Relaxed structures: CuInS2

In CuInS2, one In atom in 8 was replaced by Fe, Ag or Bi. All runs used one cell of 32 atoms, in which the atoms and the lattice relaxed.

Fe substituting for In in CuInS2 (I-42d), 1 in 8, spin-polarized, relaxed in r2SCAN:
{"group": "I-4", "cell": {"a": 7.772, "c": 22.066}, "sites": [["Cu", "4e", 0, 0, 0.2528], ["Cu", "4f", 0, 0.5, 0.5021], ["Cu", "8g", 0.2439, 0.2489, 0.877], ["Fe", "2a", 0, 0, 0], ["In", "2b", 0, 0, 0.5], ["In", "2c", 0, 0.5, 0.25], ["In", "2d", 0, 0.5, 0.75], ["In", "8g", 0.244, 0.7546, 0.8773], ["S", "8g", 0.0127, 0.7612, 0.6851], ["S", "8g", 0.0141, 0.2651, 0.4376], ["S", "8g", 0.0151, 0.2487, 0.9426], ["S", "8g", 0.0153, 0.7667, 0.1882]]}

Fe substituting for In in CuInS2 (I-42d), 1 in 8, spin-polarized, relaxed in PBEsol:
{"group": "I-4", "cell": {"a": 7.71, "c": 21.86}, "sites": [["Cu", "4e", 0, 0, 0.253], ["Cu", "4f", 0, 0.5, 0.5023], ["Cu", "8g", 0.2433, 0.2483, 0.8771], ["Fe", "2a", 0, 0, 0], ["In", "2b", 0, 0, 0.5], ["In", "2c", 0, 0.5, 0.25], ["In", "2d", 0, 0.5, 0.75], ["In", "8g", 0.2424, 0.7547, 0.8778], ["S", "8g", 0.015, 0.7633, 0.6848], ["S", "8g", 0.0163, 0.2676, 0.4376], ["S", "8g", 0.0174, 0.7694, 0.1882], ["S", "8g", 0.018, 0.2481, 0.9436]]}

Fe substituting for In in CuInS2 (I-42d), 1 in 8, spin-polarized, relaxed in r2SCAN+rVV10:
{"group": "I-4", "cell": {"a": 7.738, "c": 21.972}, "sites": [["Cu", "4e", 0, 0, 0.253], ["Cu", "4f", 0, 0.5, 0.5022], ["Cu", "8g", 0.2439, 0.2488, 0.8769], ["Fe", "2a", 0, 0, 0], ["In", "2b", 0, 0, 0.5], ["In", "2c", 0, 0.5, 0.25], ["In", "2d", 0, 0.5, 0.75], ["In", "8g", 0.2438, 0.7549, 0.8773], ["S", "8g", 0.013, 0.7615, 0.685], ["S", "8g", 0.0145, 0.2657, 0.4376], ["S", "8g", 0.0158, 0.2489, 0.9427], ["S", "8g", 0.0158, 0.7674, 0.1882]]}

Ag substituting for In in CuInS2 (I-42d), 1 in 8, relaxed in r2SCAN:
{"group": "I-4", "cell": {"a": 7.786, "c": 22.242}, "sites": [["Ag", "2a", 0, 0, 0], ["Cu", "4e", 0, 0, 0.2485], ["Cu", "4f", 0, 0.5, 0.503], ["Cu", "8g", 0.2454, 0.7478, 0.6253], ["In", "2b", 0, 0, 0.5], ["In", "2c", 0, 0.5, 0.25], ["In", "2d", 0, 0.5, 0.75], ["In", "8g", 0.241, 0.7497, 0.8775], ["S", "8g", 0.0114, 0.7668, 0.6883], ["S", "8g", 0.0127, 0.2648, 0.4374], ["S", "8g", 0.0147, 0.7634, 0.1865], ["S", "8g", 0.0208, 0.2661, 0.9377]]}

Ag substituting for In in CuInS2 (I-42d), 1 in 8, relaxed in PBEsol:
{"group": "I-4", "cell": {"a": 7.726, "c": 22.046}, "sites": [["Ag", "2a", 0, 0, 0], ["Cu", "4e", 0, 0, 0.2488], ["Cu", "4f", 0, 0.5, 0.5023], ["Cu", "8g", 0.2461, 0.7484, 0.6249], ["In", "2b", 0, 0, 0.5], ["In", "2c", 0, 0.5, 0.25], ["In", "2d", 0, 0.5, 0.75], ["In", "8g", 0.2405, 0.7499, 0.8776], ["S", "8g", 0.0138, 0.7686, 0.688], ["S", "8g", 0.0148, 0.2672, 0.4374], ["S", "8g", 0.0171, 0.766, 0.1865], ["S", "8g", 0.0228, 0.2654, 0.9387]]}

Ag substituting for In in CuInS2 (I-42d), 1 in 8, relaxed in r2SCAN+rVV10:
{"group": "I-4", "cell": {"a": 7.749, "c": 22.157}, "sites": [["Ag", "2a", 0, 0, 0], ["Cu", "4e", 0, 0, 0.2484], ["Cu", "4f", 0, 0.5, 0.5027], ["Cu", "8g", 0.245, 0.7486, 0.6254], ["In", "2b", 0, 0, 0.5], ["In", "2c", 0, 0.5, 0.25], ["In", "2d", 0, 0.5, 0.75], ["In", "8g", 0.2405, 0.75, 0.8776], ["S", "8g", 0.0113, 0.7673, 0.6883], ["S", "8g", 0.013, 0.2653, 0.4373], ["S", "8g", 0.0153, 0.7638, 0.1865], ["S", "8g", 0.0219, 0.2661, 0.9378]]}

Bi substituting for In in CuInS2 (I-42d), 1 in 8, relaxed in r2SCAN:
{"group": "I-4", "cell": {"a": 7.854, "c": 22.392}, "sites": [["Bi", "2a", 0, 0, 0], ["Cu", "4e", 0, 0, 0.2466], ["Cu", "4f", 0, 0.5, 0.0006], ["Cu", "8g", 0.2462, 0.2483, 0.3739], ["In", "2b", 0, 0, 0.5], ["In", "2c", 0, 0.5, 0.25], ["In", "2d", 0, 0.5, 0.75], ["In", "8g", 0.2441, 0.2467, 0.6269], ["S", "8g", 0.0125, 0.761, 0.1865], ["S", "8g", 0.0131, 0.2633, 0.4375], ["S", "8g", 0.0138, 0.2818, 0.9316], ["S", "8g", 0.016, 0.7683, 0.6904]]}

Bi substituting for In in CuInS2 (I-42d), 1 in 8, relaxed in PBEsol:
{"group": "I-4", "cell": {"a": 7.799, "c": 22.197}, "sites": [["Bi", "2a", 0, 0, 0], ["Cu", "4e", 0, 0, 0.2469], ["Cu", "4f", 0, 0.5, 0.001], ["Cu", "8g", 0.246, 0.2485, 0.3739], ["In", "2b", 0, 0, 0.5], ["In", "2c", 0, 0.5, 0.25], ["In", "2d", 0, 0.5, 0.75], ["In", "8g", 0.2445, 0.2471, 0.6268], ["S", "8g", 0.015, 0.7635, 0.1866], ["S", "8g", 0.0153, 0.2654, 0.4374], ["S", "8g", 0.0161, 0.284, 0.9318], ["S", "8g", 0.0181, 0.7701, 0.6902]]}

Bi substituting for In in CuInS2 (I-42d), 1 in 8, relaxed in r2SCAN+rVV10:
{"group": "I-4", "cell": {"a": 7.818, "c": 22.298}, "sites": [["Bi", "2a", 0, 0, 0], ["Cu", "4e", 0, 0, 0.2463], ["Cu", "4f", 0, 0.5, 0.0007], ["Cu", "8g", 0.2458, 0.2482, 0.3739], ["In", "2b", 0, 0, 0.5], ["In", "2c", 0, 0.5, 0.25], ["In", "2d", 0, 0.5, 0.75], ["In", "8g", 0.2438, 0.2467, 0.6269], ["S", "8g", 0.013, 0.7613, 0.1864], ["S", "8g", 0.0135, 0.2637, 0.4375], ["S", "8g", 0.0144, 0.2824, 0.9315], ["S", "8g", 0.0166, 0.7689, 0.6905]]}
